Pb2HgSe3 (Immm)

Pb2HgSe3 was built from Pb2HgTe3 (Immm; itself made from PbTe by substitution) by replacing Te by Se.

PBE: plane-wave DFT (GPAW), gave the structure
PET-OMat-S: machine-learned potential, relaxed for itself

Computing times, on virtual CPUs of a shared server
Method | k-points | One run
PBE (GPAW) | 8×8×8 | 2 min on 8 CPUs
SCAN (VASP) | 8×8×8 | not given
PET-OMat-S | n/a | under 1 s on 1 CPU
One run is the wall time to compute the 6-atom cell from scratch, at fixed geometry with those k-points, plus any analysis of its bands, orbitals and charges, which differs between methods.

A machine-learned potential finds that this structure, once disturbed, distorts and gains at least 39 meV per atom. The density of states is a broadened average over interpolated bands, and can be 20% or more from the value at the Fermi level itself. The orbitals' densities at the program's own Fermi level add up to more than the PBE density of states. Two such values in three are over 10% too low, and some by half.

The crystal is orthorhombic (Immm). Its primitive cell in JSON:
{"lattice_angstrom": [[-4.2859, 0.0, 0.0], [0.0, 6.177, 0.0], [2.143, -3.0885, -6.3725]], "species": ["Se", "Se", "Se", "Hg", "Pb", "Pb"], "fractional": [[0.0, 0.0, 0.0], [0.6538, 0.6538, 0.3076], [0.3462, 0.3462, 0.6924], [0.0, 0.5, 0.0], [0.6669, 0.1669, 0.3337], [0.3331, 0.8331, 0.6663]]}

Property | Method and value
Formation energy (eV/atom) | PBE gives −0.383, PET-OMat-S gives −0.372
Volume per atom (Å³) | PBE gives 28.12, PET-OMat-S gives 28.19
Density of states at E_F (states/eV per atom) | PBE gives 0.09
Highest phonon at Γ (cm⁻¹) | PET-OMat-S gives 132

It has no band gap in PBE. Local-orbital LDA in the program CP2K disagrees on the volume per atom, giving 25.42 Å³.

At 0 K, local-orbital LDA in the program CP2K finds no imaginary vibration at the zone centre, though PET-OMat-S finds it unstable against strain.